Relaxed structures: Sn2SiGeO8

Biaxial strain was applied to Sn2SiGeO8 in the (001) plane. Positive strain is tensile. Indices refer to the conventional cell of the ordered crystal (Pmmm). The atoms and the rest of the lattice relaxed, so that the only stress is the imposed one.

Sn2SiGeO8 (Pmmm), -1% biaxial strain in the (001) plane, relaxed in PBEsol (VASP):
{"group": "Pmmm", "cell": {"a": 2.979, "b": 6.351, "c": 6.56}, "sites": [["Ge", "1a", 0, 0, 0], ["O", "2o", 0.5, 0.1822, 0], ["O", "2p", 0.5, 0.2809, 0.5], ["O", "2q", 0, 0, 0.3175], ["O", "2r", 0, 0.5, 0.1986], ["Si", "1d", 0.5, 0, 0.5], ["Sn", "1f", 0.5, 0.5, 0], ["Sn", "1g", 0, 0.5, 0.5]]}

Sn2SiGeO8 (Pmmm), +1% biaxial strain in the (001) plane, relaxed in PBEsol (VASP):
{"group": "Pmmm", "cell": {"a": 3.039, "b": 6.479, "c": 6.512}, "sites": [["Ge", "1a", 0, 0, 0], ["O", "2o", 0.5, 0.182, 0], ["O", "2p", 0.5, 0.2817, 0.5], ["O", "2q", 0, 0, 0.3173], ["O", "2r", 0, 0.5, 0.1969], ["Si", "1d", 0.5, 0, 0.5], ["Sn", "1f", 0.5, 0.5, 0], ["Sn", "1g", 0, 0.5, 0.5]]}

Sn2SiGeO8 (Pmmm), +2% biaxial strain in the (001) plane, relaxed in PBEsol (VASP):
{"group": "Pmmm", "cell": {"a": 3.069, "b": 6.489, "c": 6.543}, "sites": [["Ge", "1a", 0, 0, 0], ["O", "2m", 0, 0.3172, 0], ["O", "2n", 0, 0.1961, 0.5], ["O", "2s", 0.5, 0, 0.1819], ["O", "2t", 0.5, 0.5, 0.2821], ["Si", "1f", 0.5, 0.5, 0], ["Sn", "1d", 0.5, 0, 0.5], ["Sn", "1g", 0, 0.5, 0.5]]}

Sn2SiGeO8 (Pmmm), +2% biaxial strain in the (001) plane, other dimensions held, relaxed in PBEsol (VASP):
{"group": "Pmmm", "cell": {"a": 3.069, "b": 6.536, "c": 6.543}, "sites": [["Ge", "1a", 0, 0, 0], ["O", "2m", 0, 0.318, 0], ["O", "2n", 0, 0.1962, 0.5], ["O", "2s", 0.5, 0, 0.1817], ["O", "2t", 0.5, 0.5, 0.2824], ["Si", "1f", 0.5, 0.5, 0], ["Sn", "1d", 0.5, 0, 0.5], ["Sn", "1g", 0, 0.5, 0.5]]}
